Relaxed structures: HfZrNbN3

The amount of Ta in HfZrNbN3 was varied, by putting it in place of one Nb atom in cells of 54 and 30 atoms. In each cell the atoms and the lattice relaxed.

HfZrNbN3 (Imm2), relaxed in r2SCAN:
{"group": "Imm2", "cell": {"a": 3.189, "b": 4.485, "c": 9.637}, "sites": [["Hf", "2b", 0, 0.5, 0.9977], ["N", "2a", 0, 0, 0.0015], ["N", "2a", 0, 0, 0.3405], ["N", "2a", 0, 0, 0.6582], ["Nb", "2b", 0, 0.5, 0.328], ["Zr", "2b", 0, 0.5, 0.6742]]}

Ta substituting for Nb in HfZrNbN3 (Imm2), 11.1% Ta, relaxed in r2SCAN:
{"group": "Imm2", "cell": {"a": 9.547, "b": 13.484, "c": 9.632}, "sites": [["Hf", "2a", 0, 0, 0.663], ["Hf", "4c", 0.1666, 0.5, 0.1648], ["Hf", "4d", 0, 0.3341, 0.6634], ["Hf", "8e", 0.1667, 0.1683, 0.165], ["N", "2b", 0, 0.5, 0.0059], ["N", "2b", 0, 0.5, 0.3222], ["N", "2b", 0, 0.5, 0.6704], ["N", "4c", 0.1633, 0, 0.8302], ["N", "4c", 0.1646, 0, 0.1633], ["N", "4c", 0.1677, 0, 0.5085], ["N", "4d", 0, 0.1595, 0.0073], ["N", "4d", 0, 0.1667, 0.6681], ["N", "4d", 0, 0.1676, 0.3249], ["N", "8e", 0.167, 0.3345, 0.8248], ["N", "8e", 0.1672, 0.3324, 0.5072], ["N", "8e", 0.1672, 0.3336, 0.1676], ["Nb", "4c", 0.1609, 0.5, 0.4941], ["Nb", "4d", 0, 0.3269, 0.9942], ["Nb", "8e", 0.1651, 0.1654, 0.4945], ["Ta", "2a", 0, 0, 0.9982], ["Zr", "2a", 0, 0, 0.3421], ["Zr", "4c", 0.1686, 0.5, 0.8402], ["Zr", "4d", 0, 0.3351, 0.3406], ["Zr", "8e", 0.1665, 0.1688, 0.8407]]}

Ta substituting for Nb in HfZrNbN3 (Imm2), 11.1% Ta, relaxed in PBE:
{"group": "Imm2", "cell": {"a": 9.578, "b": 13.533, "c": 9.644}, "sites": [["Hf", "2b", 0, 0.5, 0.3366], ["Hf", "4c", 0.1667, 0, 0.8351], ["Hf", "4d", 0, 0.1661, 0.3359], ["Hf", "8e", 0.167, 0.3321, 0.8351], ["N", "2a", 0, 0, 0.3317], ["N", "2a", 0, 0, 0.6745], ["N", "2a", 0, 0, 0.9944], ["N", "4c", 0.164, 0.5, 0.1697], ["N", "4c", 0.1647, 0.5, 0.8362], ["N", "4c", 0.1673, 0.5, 0.4932], ["N", "4d", 0, 0.3329, 0.6731], ["N", "4d", 0, 0.3333, 0.333], ["N", "4d", 0, 0.3385, 0.9939], ["N", "8e", 0.1668, 0.1674, 0.4938], ["N", "8e", 0.1668, 0.166, 0.1733], ["N", "8e", 0.1669, 0.1664, 0.8331], ["Nb", "4c", 0.1633, 0, 0.5049], ["Nb", "4d", 0, 0.1712, 0.0048], ["Nb", "8e", 0.1662, 0.3343, 0.5046], ["Ta", "2b", 0, 0.5, 0.0025], ["Zr", "2b", 0, 0.5, 0.6591], ["Zr", "4c", 0.1677, 0, 0.1604], ["Zr", "4d", 0, 0.1657, 0.6601], ["Zr", "8e", 0.1667, 0.332, 0.1603]]}

Ta substituting for Nb in HfZrNbN3 (Imm2), 20% Ta, relaxed in r2SCAN:
30
Lattice="4.7738 2.2478 4.814 -4.7738 -2.2478 4.814 6.3631 -4.4912 0" pbc="T T T"
N 0 0 0.015
Hf 3.182 -2.246 0.051
N 4.787 -2.269 1.527
N 1.576 -2.222 1.527
Nb 4.702 -4.541 1.654
Nb 1.661 0.05 1.654
Zr 6.339 -2.254 3.143
Zr 0.024 -2.237 3.143
Zr 3.182 -2.246 3.132
N 3.187 -4.478 3.32
N 0 0 3.272
N 3.176 -0.014 3.32
Hf 1.573 -4.505 4.815
Hf 4.771 -4.509 4.845
N -1.584 -2.254 4.776
N 7.947 -2.237 4.776
Hf 1.592 0.017 4.845
Hf 4.79 0.014 4.815
N 1.604 -2.243 4.855
N 4.759 -2.249 4.855
N 0 0 6.34
N 3.156 -4.432 6.355
Ta 3.182 -2.246 6.446
N 3.207 -0.059 6.355
Nb -0.069 -2.243 6.479
Nb 6.432 -2.248 6.479
Zr 4.777 -4.514 7.952
N 4.742 -2.251 8.05
N 1.621 -2.24 8.05
Zr 1.586 0.023 7.952

Ta substituting for Nb in HfZrNbN3 (Imm2), 20% Ta, relaxed in PBE:
30
Lattice="4.7926 2.2578 4.8196 -4.7926 -2.2578 4.8196 6.3852 -4.5053 0" pbc="T T T"
Hf 3.193 -2.253 0.039
N 0 0 0.008
N 4.795 -2.267 1.542
N 1.59 -2.238 1.542
Nb 4.758 -4.543 1.652
Nb 1.627 0.037 1.652
Zr 3.193 -2.253 3.141
Zr 6.37 -2.258 3.153
Zr 0.015 -2.247 3.153
N 3.193 -4.5 3.29
N 0 0 3.272
N 3.193 -0.005 3.29
Hf 1.58 -4.519 4.825
Hf 4.79 -4.518 4.842
N -1.596 -2.259 4.806
N 1.615 -2.251 4.85
N 4.77 -2.254 4.85
N 7.981 -2.246 4.806
Hf 1.595 0.013 4.842
Hf 4.805 0.013 4.825
N 3.176 -4.46 6.367
N 0 0 6.363
N 3.209 -0.046 6.367
Nb -0.03 -2.25 6.473
Ta 3.193 -2.253 6.459
Nb 6.415 -2.255 6.473
Zr 4.791 -4.52 7.97
Zr 1.594 0.015 7.97
N 4.763 -2.255 8.062
N 1.622 -2.25 8.062
